Relaxed structures from a DFT study of Sr on In's site in In2O3 (Ia-3); S6-symmetric In site

They can include metastable forms, forms that only their symmetry keeps from distorting, and reference structures, such as a clean host or a free molecule. Many lattices were held, and may come from another functional.

A supercell with the defect (31 In, 48 O and 1 Sr atoms, charge -1), relaxed in r2SCAN:
80
Lattice="0 0 -10.1756 0 10.1756 0 10.1756 0 0" pbc="T T T"
Sr 0.001 0.001 -10.175
In 7.617 7.28 -10.146
In 2.572 7.936 -10.141
O 3.618 1.326 -9.198
O 6.486 3.746 -9.209
O 1.427 6.375 -9.205
O 8.607 8.742 -9.024
O 0.977 3.618 -8.85
O 3.743 4.108 -8.756
O 6.05 6.487 -8.816
O 4.171 8.736 -8.833
O 6.374 0.97 -8.749
O 9.023 1.569 -8.741
O 8.833 6.004 -8.736
O 1.434 9.023 -8.607
In 5.068 2.531 -7.983
In 10.141 7.603 -7.936
In 7.936 0.034 -7.604
In 2.193 5.068 -7.644
In 7.28 5.066 -7.629
In 2.896 10.146 -7.617
In 10.146 2.558 -7.28
In 5.109 7.629 -7.28
O 1.326 0.977 -6.557
O 8.816 4.126 -6.486
O 3.745 6.046 -6.523
O 6.429 9.209 -6.486
O 4.108 1.42 -6.433
O 6.047 3.653 -6.431
O 0.967 6.486 -6.429
O 9.205 8.749 -6.375
O 1.42 3.742 -6.068
O 8.736 1.342 -6.004
O 6.523 6.431 -6.047
O 3.689 8.816 -6.05
In 0 0 -5.088
In 5.088 0 -5.088
In 2.532 2.193 -5.108
In 7.629 2.896 -5.066
In 0 5.088 -5.088
In 5.088 5.088 -5.088
In 2.547 7.28 -5.109
In 7.644 7.983 -5.068
O 1.439 8.833 -4.171
O 6.487 1.36 -4.126
O 3.653 3.745 -4.129
O 8.756 6.433 -4.108
O 0.97 1.427 -3.801
O 3.746 0.967 -3.69
O 9.209 3.69 -3.746
O 6.431 4.129 -3.653
O 1.36 6.05 -3.689
O 4.129 6.523 -3.745
O 6.068 8.756 -3.743
O 8.85 9.198 -3.618
In 5.066 2.547 -2.896
In 0.03 7.617 -2.895
In 7.28 0.03 -2.558
In 2.239 10.141 -2.572
In 2.896 5.109 -2.547
In 7.983 5.108 -2.531
In 0.035 2.572 -2.24
In 5.108 7.644 -2.193
O 8.742 1.152 -1.568
O 4.126 3.689 -1.36
O 1.342 4.172 -1.439
O 6.433 6.068 -1.42
O 1.151 8.607 -1.434
O 3.801 9.205 -1.427
O 6.004 1.439 -1.342
O 9.198 6.557 -1.326
O 1.569 1.434 -1.152
O 8.749 3.801 -0.97
O 3.69 6.43 -0.967
O 6.557 8.85 -0.977
In 5.088 0 0
In 7.603 2.24 -0.035
In 2.559 2.896 -0.03
In 0 5.088 0
In 5.088 5.088 0

A supercell with the defect (63 In, 96 O and 1 Sr atoms, charge -1), relaxed in r2SCAN:
160
Lattice="-10.1756 -10.1756 0 -10.1756 0 -10.1756 0 -10.1756 -10.1756" pbc="T T T"
O -11.748 -11.612 -19.206
O -14.313 -13.859 -18.996
O -16.605 -16.238 -18.931
In -13.07 -15.277 -17.801
In -12.412 -10.14 -17.78
In -15.256 -12.717 -17.462
In -10.202 -7.611 -17.453
O -16.605 -14.3 -16.694
O -13.93 -11.141 -16.669
O -8.841 -9.194 -16.702
O -16.238 -18.931 -16.605
O -14.3 -16.693 -16.605
O -11.141 -11.596 -16.552
O -18.93 -16.604 -16.238
O -13.833 -13.917 -16.23
O -11.604 -8.829 -16.177
In -12.717 -17.463 -15.256
In -15.26 -15.26 -15.259
In -17.802 -13.07 -15.277
In -12.713 -12.368 -15.253
In -10.172 -10.172 -15.255
In -7.639 -7.975 -15.272
O -13.86 -18.996 -14.312
O -16.693 -16.605 -14.3
O -11.601 -13.916 -14.287
O -8.739 -11.515 -14.29
O -13.843 -8.827 -14.282
O -11.14 -16.67 -13.93
O -18.996 -14.312 -13.86
O -16.23 -13.833 -13.917
O -14.287 -11.601 -13.916
O -9.201 -8.743 -13.919
O -11.148 -6.507 -13.911
O -13.917 -16.23 -13.833
O -8.827 -14.282 -13.843
O -11.512 -11.142 -13.808
O -6.44 -9.203 -13.844
In -15.277 -17.802 -13.071
In -10.172 -12.713 -13.061
In -17.463 -15.256 -12.717
In -12.368 -15.253 -12.714
In -13.061 -10.172 -12.713
In -7.973 -10.173 -12.72
In -2.899 -10.149 -12.74
In -12.376 -5.079 -12.713
In -10.14 -17.78 -12.412
In -15.253 -12.714 -12.368
In -5.079 -12.713 -12.377
In -10.178 -7.631 -12.378
O -11.612 -19.207 -11.748
O -8.829 -16.177 -11.604
O -13.916 -14.287 -11.601
O -19.207 -11.748 -11.612
O -6.432 -11.15 -11.608
O -16.552 -11.142 -11.596
O -11.518 -9.198 -11.597
O -8.836 -6.061 -11.612
O -11.142 -13.808 -11.512
O -9.198 -11.597 -11.518
O -14.29 -8.739 -11.516
O -4.175 -8.747 -11.523
O -6.069 -6.509 -11.524
O -11.158 -3.65 -11.51
O -3.649 -11.51 -11.157
O -8.754 -8.833 -11.153
O -11.608 -6.432 -11.15
O -11.596 -16.552 -11.141
O -16.669 -13.93 -11.14
O -6.507 -13.911 -11.148
O -13.808 -11.512 -11.142
In -7.611 -17.453 -10.202
In -10.172 -15.255 -10.172
In -12.714 -13.061 -10.172
In -7.631 -12.378 -10.178
In -15.255 -10.172 -10.172
In -10.176 -10.176 -10.176
In -5.096 -10.179 -10.179
In -12.72 -7.973 -10.173
In -2.572 -7.94 -10.212
In -7.638 -7.29 -10.179
In -10.179 -5.096 -10.179
In -5.088 -5.088 -10.176
In -17.78 -12.412 -10.14
In -12.741 -2.899 -10.149
O -8.743 -13.919 -9.201
O -11.597 -11.518 -9.198
O -16.702 -8.841 -9.194
O -6.544 -8.839 -9.209
O -13.844 -6.44 -9.203
O -3.682 -6.422 -9.211
O -8.756 -3.799 -9.21
O -9.193 -16.702 -8.841
O -14.282 -13.843 -8.827
O -16.176 -11.604 -8.829
O -6.061 -11.613 -8.836
O -8.833 -11.153 -8.754
O -3.799 -9.21 -8.756
O -11.153 -8.754 -8.833
O -9.209 -6.543 -8.839
O -6.436 -6.065 -8.751
O -11.516 -14.29 -8.739
O -13.919 -9.201 -8.743
O -1.145 -8.603 -8.739
O -11.523 -4.175 -8.747
O -8.739 -1.145 -8.603
In -10.173 -12.72 -7.973
In -15.272 -7.639 -7.975
In -5.099 -7.638 -7.983
In -10.212 -2.571 -7.94
In -7.975 -15.272 -7.639
In -17.453 -10.202 -7.611
In -12.378 -10.178 -7.631
In -7.29 -10.179 -7.638
In -7.983 -5.099 -7.638
In -2.889 -5.095 -7.635
In -10.179 -7.638 -7.29
In -5.074 -2.55 -7.281
O -13.911 -11.148 -6.507
O -8.84 -9.209 -6.543
O -11.524 -6.069 -6.508
O -1.355 -6.039 -6.492
O -6.434 -4.121 -6.519
O -9.204 -13.844 -6.44
O -11.15 -11.608 -6.432
O -6.065 -8.751 -6.436
O -4.121 -6.518 -6.434
O -9.211 -3.682 -6.422
O -6.508 -11.525 -6.069
O -11.613 -8.836 -6.061
O -8.75 -6.435 -6.065
O -3.658 -3.747 -6.051
O -6.492 -1.356 -6.039
In -12.712 -12.376 -5.079
In -10.179 -10.179 -5.096
In -5.088 -10.176 -5.088
In -7.638 -7.983 -5.099
In -2.55 -7.281 -5.074
In -10.176 -5.088 -5.088
In -5.092 -5.092 -5.092
In 0 -5.088 -5.088
In -7.635 -2.889 -5.095
In -5.088 0 -5.088
O -8.747 -11.522 -4.174
O -6.518 -6.434 -4.121
O -1.421 -3.747 -4.114
O -9.21 -8.755 -3.799
O -6.422 -9.211 -3.682
O -3.747 -6.051 -3.658
O -6.051 -3.658 -3.747
O -4.113 -1.421 -3.747
O -11.51 -11.158 -3.649
In -10.149 -12.741 -2.898
In -5.095 -7.635 -2.889
In -7.94 -10.212 -2.572
In -7.281 -5.074 -2.55
O -6.039 -6.492 -1.355
O -3.747 -4.114 -1.421
O -8.603 -8.739 -1.145
In -5.088 -5.088 0
Sr 0 0 0

A supercell with the defect (31 In, 48 O and 1 Sr atoms, charge -1), relaxed in HSE06:
80
Lattice="0 0 -10.1514 0 10.1514 0 10.1514 0 0" pbc="T T T"
In 7.6 7.263 -10.121
In 2.565 7.917 -10.119
O 3.61 1.323 -9.175
O 6.469 3.737 -9.185
O 1.423 6.358 -9.182
O 8.589 8.719 -9
O 0.977 3.61 -8.828
O 6.037 6.47 -8.794
O 4.159 8.715 -8.812
O 6.358 0.97 -8.728
O 9 1.562 -8.719
O 3.733 4.095 -8.736
O 8.812 5.992 -8.715
O 1.433 9 -8.589
In 5.055 2.525 -7.965
In 10.119 7.586 -7.917
In 7.917 0.032 -7.586
In 2.187 5.055 -7.626
In 7.262 5.055 -7.611
In 2.889 10.121 -7.6
In 10.121 2.551 -7.262
In 5.096 7.611 -7.262
O 1.323 0.977 -6.541
O 8.794 4.114 -6.47
O 3.734 6.034 -6.505
O 6.414 9.185 -6.469
O 4.095 1.415 -6.418
O 6.034 3.646 -6.417
O 0.966 6.469 -6.414
O 9.182 8.728 -6.358
O 1.415 3.733 -6.056
O 8.715 1.339 -5.992
O 6.505 6.417 -6.034
O 3.681 8.794 -6.037
In 0 0 -5.076
In 5.076 0 -5.076
In 2.525 2.187 -5.096
In 7.611 2.89 -5.055
In 0 5.076 -5.076
In 5.076 5.076 -5.076
In 2.541 7.262 -5.096
In 7.626 7.965 -5.055
O 1.436 8.812 -4.159
O 6.47 1.357 -4.114
O 3.646 3.734 -4.118
O 8.736 6.418 -4.095
O 0.97 1.423 -3.793
O 3.737 0.966 -3.682
O 9.185 3.682 -3.737
O 1.357 6.037 -3.681
O 4.118 6.505 -3.734
O 6.056 8.736 -3.733
O 6.417 4.118 -3.646
O 8.828 9.175 -3.61
In 5.055 2.541 -2.89
In 0.03 7.6 -2.889
In 7.262 0.031 -2.551
In 2.234 10.119 -2.565
In 2.89 5.096 -2.541
In 7.965 5.096 -2.525
In 0.032 2.565 -2.234
In 5.096 7.626 -2.187
O 8.719 1.151 -1.562
O 4.114 3.681 -1.357
O 1.339 4.159 -1.436
O 6.418 6.056 -1.415
O 1.151 8.589 -1.433
O 3.793 9.182 -1.423
O 5.992 1.436 -1.339
O 9.175 6.541 -1.323
O 1.562 1.433 -1.152
O 8.728 3.793 -0.97
O 3.682 6.414 -0.966
O 6.541 8.828 -0.977
Sr 0 0 0
In 5.076 0 0
In 7.586 2.234 -0.032
In 2.551 2.889 -0.031
In 0 5.076 0
In 5.076 5.076 0

A supercell with the defect (31 In, 48 O and 1 Sr atoms, charge -1), relaxed in PBEsol:
80
Lattice="0 0 -10.1698 0 10.1698 0 10.1698 0 0" pbc="T T T"
In 7.613 7.274 -10.139
In 2.57 7.935 -10.137
O 3.62 1.326 -9.192
O 6.482 3.744 -9.202
O 1.422 6.376 -9.198
O 8.609 8.739 -9.026
O 0.977 3.62 -8.843
O 3.74 4.105 -8.752
O 6.047 6.482 -8.811
O 4.167 8.734 -8.827
O 6.376 0.971 -8.747
O 9.026 1.561 -8.739
O 8.827 6.003 -8.734
O 1.431 9.026 -8.609
In 5.065 2.53 -7.981
In 10.137 7.6 -7.935
In 7.935 0.033 -7.6
In 2.189 5.065 -7.64
In 7.274 5.065 -7.624
In 2.896 10.14 -7.613
In 10.139 2.557 -7.274
In 5.105 7.624 -7.274
O 1.326 0.977 -6.549
O 8.811 4.123 -6.482
O 3.742 6.044 -6.517
O 6.426 9.202 -6.482
O 4.105 1.417 -6.43
O 6.044 3.652 -6.428
O 0.968 6.482 -6.426
O 9.198 8.747 -6.376
O 1.417 3.74 -6.065
O 8.733 1.342 -6.003
O 6.517 6.428 -6.044
O 3.687 8.811 -6.047
In 0 0 -5.085
In 5.085 0 -5.085
In 2.53 2.189 -5.104
In 7.624 2.896 -5.065
In 0 5.085 -5.085
In 5.085 5.085 -5.085
In 2.545 7.274 -5.105
In 7.64 7.981 -5.065
O 1.436 8.827 -4.167
O 6.482 1.359 -4.123
O 3.652 3.742 -4.126
O 8.752 6.43 -4.105
O 0.971 1.423 -3.793
O 3.744 0.968 -3.688
O 9.202 3.688 -3.744
O 6.428 4.126 -3.652
O 1.359 6.047 -3.687
O 4.126 6.517 -3.742
O 6.065 8.752 -3.74
O 8.843 9.192 -3.62
In 5.064 2.546 -2.896
In 0.03 7.613 -2.896
In 7.274 0.03 -2.557
In 2.234 10.137 -2.57
In 2.896 5.105 -2.545
In 7.98 5.104 -2.53
In 0.033 2.57 -2.234
In 5.104 7.64 -2.189
O 8.739 1.144 -1.561
O 4.123 3.687 -1.359
O 1.342 4.167 -1.436
O 6.43 6.065 -1.417
O 1.144 8.609 -1.431
O 3.793 9.198 -1.423
O 6.003 1.436 -1.342
O 9.192 6.549 -1.326
O 1.561 1.431 -1.144
O 8.747 3.793 -0.971
O 3.688 6.426 -0.968
O 6.549 8.843 -0.977
Sr 0 0 0
In 5.085 0 0
In 7.6 2.234 -0.033
In 2.557 2.896 -0.03
In 0 5.085 0
In 5.085 5.085 0
